Relaxed structures: Rh

The outermost plane of Rh on both faces of a (001) film of Rh was replaced by Co, Pd or Pt. The film has 6 atoms in its cell. They relaxed, at the in-plane lattice that an earlier step gave it.

A (001) film of Rh, about 12 Å thick, relaxed in PBE (Quantum ESPRESSO):
6
Lattice="2.7077 0 0 0 2.7077 0 0 0 22.5731" pbc="T T F"
Rh 1.354 1.354 6.57
Rh 0 0 8.406
Rh 1.354 1.354 10.322
Rh 0 0 12.252
Rh 1.354 1.354 14.168
Rh 0 0 16.003

A (001) film of Rh, about 12 Å thick, with Co for the outermost Rh, spin-polarized, relaxed in PBE (Quantum ESPRESSO):
6
Lattice="2.7077 0 0 0 2.7077 0 0 0 22.4196" pbc="T T F"
Co 1.354 1.354 6.648
Rh 0 0 8.293
Rh 1.354 1.354 10.267
Rh 0 0 12.152
Rh 1.354 1.354 14.127
Co 0 0 15.772

A (001) film of Rh, about 12 Å thick, with Pd for the outermost Rh, relaxed in PBE (Quantum ESPRESSO):
6
Lattice="2.7077 0 0 0 2.7077 0 0 0 22.4196" pbc="T T F"
Pd 1.354 1.354 6.405
Rh 0 0 8.368
Rh 1.354 1.354 10.24
Rh 0 0 12.179
Rh 1.354 1.354 14.052
Pd 0 0 16.015

A (001) film of Rh, about 12 Å thick, with Pt for the outermost Rh, relaxed in PBE (Quantum ESPRESSO):
6
Lattice="2.7077 0 0 0 2.7077 0 0 0 22.4196" pbc="T T F"
Pt 1.354 1.354 6.41
Rh 0 0 8.353
Rh 1.354 1.354 10.24
Rh 0 0 12.18
Rh 1.354 1.354 14.067
Pt 0 0 16.01
